Relaxed structures: Zn2HfSnO6

In Zn2HfSnO6, every Zn atom was replaced by Mg or Cd. Each began in the structure of Zn2HfSnO6, and the atoms and the lattice relaxed within its symmetry.

Cd2HfSnO6 (R3), held on the lattice of Zn2HfSnO6, relaxed in PBE:
{"group": "R3", "cell": {"a": 5.34, "c": 14.409}, "sites": [["Cd", "3a", 0, 0, 0.2274], ["Cd", "3a", 0, 0, 0.7237], ["Hf", "3a", 0, 0, 0.4994], ["O", "9b", 0.0107, 0.6129, 0.2591], ["O", "9b", 0.0136, 0.3984, 0.7581], ["Sn", "3a", 0, 0, 0.0008]]}
